Relaxed structures: KErTe2

In KErTe2, every K atom was replaced by Rb, Ag, Cs or Tl. Each began in the structure of KErTe2, and the atoms and the lattice relaxed within its symmetry.

KErTe2 (R-3m), spin-polarized, relaxed in PBEsol (our DFT code) (doubtful):
{"group": "R-3m", "cell": {"a": 4.395, "c": 24.513}, "sites": [["Er", "3b", 0, 0, 0.5], ["K", "3a", 0, 0, 0], ["Te", "6c", 0, 0, 0.2366]]}

KErTe2 (R-3m), spin-polarized, relaxed in HSE06 (our DFT code):
{"group": "R-3m", "cell": {"a": 4.47, "c": 24.531}, "sites": [["Er", "3b", 0, 0, 0.5], ["K", "3a", 0, 0, 0], ["Te", "6c", 0, 0, 0.2356]]}

KErTe2 (R-3m), spin-polarized, relaxed in HISS (our DFT code):
{"group": "R-3m", "cell": {"a": 4.468, "c": 24.5}, "sites": [["Er", "3b", 0, 0, 0.5], ["K", "3a", 0, 0, 0], ["Te", "6c", 0, 0, 0.2355]]}

RbErTe2 (R-3m), spin-polarized, relaxed in r2SCAN (VASP):
{"group": "R-3m", "cell": {"a": 4.495, "c": 25.662}, "sites": [["Er", "3b", 0, 0, 0.5], ["Rb", "3a", 0, 0, 0], ["Te", "6c", 0, 0, 0.2331]]}

RbErTe2 (R-3m), spin-polarized, relaxed in HSE06 (our DFT code):
{"group": "R-3m", "cell": {"a": 4.5, "c": 25.447}, "sites": [["Er", "3b", 0, 0, 0.5], ["Rb", "3a", 0, 0, 0], ["Te", "6c", 0, 0, 0.2325]]}

RbErTe2 (R-3m), spin-polarized, relaxed in HISS (our DFT code):
{"group": "R-3m", "cell": {"a": 4.495, "c": 25.387}, "sites": [["Er", "3b", 0, 0, 0.5], ["Rb", "3a", 0, 0, 0], ["Te", "6c", 0, 0, 0.2326]]}

AgErTe2 (R-3m), spin-polarized, unstable to distortion according to a learned potential, relaxed in HSE06 (our DFT code):
{"group": "R-3m", "cell": {"a": 4.379, "c": 20.981}, "sites": [["Ag", "3a", 0, 0, 0], ["Er", "3b", 0, 0, 0.5], ["Te", "6c", 0, 0, 0.2499]]}

AgErTe2 (R-3m), spin-polarized, unstable to distortion according to a learned potential, relaxed in HISS (our DFT code):
{"group": "R-3m", "cell": {"a": 4.377, "c": 21.067}, "sites": [["Ag", "3a", 0, 0, 0], ["Er", "3b", 0, 0, 0.5], ["Te", "6c", 0, 0, 0.2493]]}

CsErTe2 (R-3m), spin-polarized, not the ground state, relaxed in PBEsol (our DFT code) (doubtful):
{"group": "R-3m", "cell": {"a": 4.449, "c": 26.431}, "sites": [["Cs", "3a", 0, 0, 0], ["Er", "3b", 0, 0, 0.5], ["Te", "6c", 0, 0, 0.2304]]}

CsErTe2 (R-3m), spin-polarized, not the ground state, relaxed in HSE06 (our DFT code):
{"group": "R-3m", "cell": {"a": 4.509, "c": 26.692}, "sites": [["Cs", "3a", 0, 0, 0], ["Er", "3b", 0, 0, 0.5], ["Te", "6c", 0, 0, 0.2297]]}

CsErTe2 (R-3m), spin-polarized, not the ground state, relaxed in HISS (our DFT code):
{"group": "R-3m", "cell": {"a": 4.508, "c": 26.573}, "sites": [["Cs", "3a", 0, 0, 0], ["Er", "3b", 0, 0, 0.5], ["Te", "6c", 0, 0, 0.2297]]}

TlErTe2 (R-3m), spin-polarized, not the ground state, relaxed in HSE06 (our DFT code) (doubtful: the run may have ended in a false, metastable or unconverged electronic or spin state):
{"group": "R-3m", "cell": {"a": 4.471, "c": 23.994}, "sites": [["Er", "3b", 0, 0, 0.5], ["Te", "6c", 0, 0, 0.2393], ["Tl", "3a", 0, 0, 0]]}

TlErTe2 (R-3m), spin-polarized, not the ground state, relaxed in HISS (our DFT code) (doubtful: the run may have ended in a false, metastable or unconverged electronic or spin state):
{"group": "R-3m", "cell": {"a": 4.485, "c": 23.575}, "sites": [["Er", "3b", 0, 0, 0.5], ["Te", "6c", 0, 0, 0.2413], ["Tl", "3a", 0, 0, 0]]}

RbErTe2 (R-3m), held on the lattice of KErTe2, spin-polarized, relaxed in PBEsol (our DFT code) (doubtful):
{"group": "R-3m", "cell": {"a": 4.395, "c": 24.513}, "sites": [["Er", "3b", 0, 0, 0.5], ["Rb", "3a", 0, 0, 0], ["Te", "6c", 0, 0, 0.2348]]}

RbErTe2 (R-3m), held on the lattice of KErTe2, spin-polarized, relaxed in r2SCAN (VASP) (doubtful: a control may not isolate what it is meant to, or may not be quite as described):
{"group": "R-3m", "cell": {"a": 4.46, "c": 24.715}, "sites": [["Er", "3b", 0, 0, 0.5], ["Rb", "3a", 0, 0, 0], ["Te", "6c", 0, 0, 0.2344]]}

RbErTe2 (R-3m), held on the lattice of KErTe2, spin-polarized, relaxed in HSE06 (our DFT code):
{"group": "R-3m", "cell": {"a": 4.47, "c": 24.53}, "sites": [["Er", "3b", 0, 0, 0.5], ["Rb", "3a", 0, 0, 0], ["Te", "6c", 0, 0, 0.2342]]}

RbErTe2 (R-3m), held on the lattice of KErTe2, spin-polarized, relaxed in HISS (our DFT code):
{"group": "R-3m", "cell": {"a": 4.468, "c": 24.498}, "sites": [["Er", "3b", 0, 0, 0.5], ["Rb", "3a", 0, 0, 0], ["Te", "6c", 0, 0, 0.2343]]}
